Relaxed structures: AuCuAl2

Films of AuCuAl2 with (001) faces were cut to different thicknesses. Each has the bulk's composition, and bare surfaces. Indices refer to the conventional cell of the ordered crystal (P21/m). The in-plane lattice was held at the bulk's, and all atoms relaxed.

The (001) surface of AuCuAl2 (P21/m), 6.3 Å film, relaxed in PBEsol (VASP):
8
Lattice="6.2018 0 0 0 3.1447 0 0 0 18.97" pbc="T T F"
Au 1.181 2.359 6.761
Al 3.067 0.786 7.37
Al 5.444 2.359 8.365
Cu 1.842 2.359 9.33
Cu 3.898 0.786 9.64
Al 0.296 0.786 10.605
Al 2.673 2.359 11.6
Au 4.56 0.786 12.209

The (001) surface of AuCuAl2 (P21/m), 12.6 Å film, relaxed in PBEsol (VASP):
16
Lattice="6.2018 0 0 0 3.1447 0 0 0 25.2582" pbc="T T F"
Au 1.152 2.359 6.763
Al 3.065 0.786 7.339
Al 5.347 2.359 8.301
Cu 1.77 2.359 9.298
Cu 3.86 0.786 9.669
Al 0.159 0.786 10.522
Al 2.909 2.359 11.415
Au 4.572 0.786 12.534
Au 0.707 2.359 12.724
Al 2.37 0.786 13.843
Al 5.12 2.359 14.737
Cu 1.419 2.359 15.589
Cu 3.509 0.786 15.96
Al 6.134 0.786 16.957
Al 2.214 2.359 17.919
Au 4.127 0.786 18.495

The (001) surface of AuCuAl2 (P21/m), 18.9 Å film, relaxed in PBEsol (VASP):
24
Lattice="6.2018 0 0 0 3.1447 0 0 0 31.5463" pbc="T T F"
Au 1.213 2.359 6.746
Al 3.124 0.786 7.337
Al 5.4 2.359 8.302
Cu 1.792 2.359 9.27
Cu 3.889 0.786 9.67
Al 0.202 0.786 10.516
Al 2.884 2.359 11.399
Au 4.575 0.786 12.47
Au 0.706 2.359 12.755
Al 2.404 0.786 13.832
Al 5.03 2.359 14.686
Cu 1.341 2.359 15.521
Cu 3.477 0.786 16.025
Al 5.989 0.786 16.86
Al 2.414 2.359 17.715
Au 4.112 0.786 18.792
Au 0.243 2.359 19.077
Al 1.933 0.786 20.147
Al 4.616 2.359 21.03
Cu 0.929 2.359 21.876
Cu 3.026 0.786 22.276
Al 5.619 0.786 23.244
Al 1.694 2.359 24.209
Au 3.605 0.786 24.8
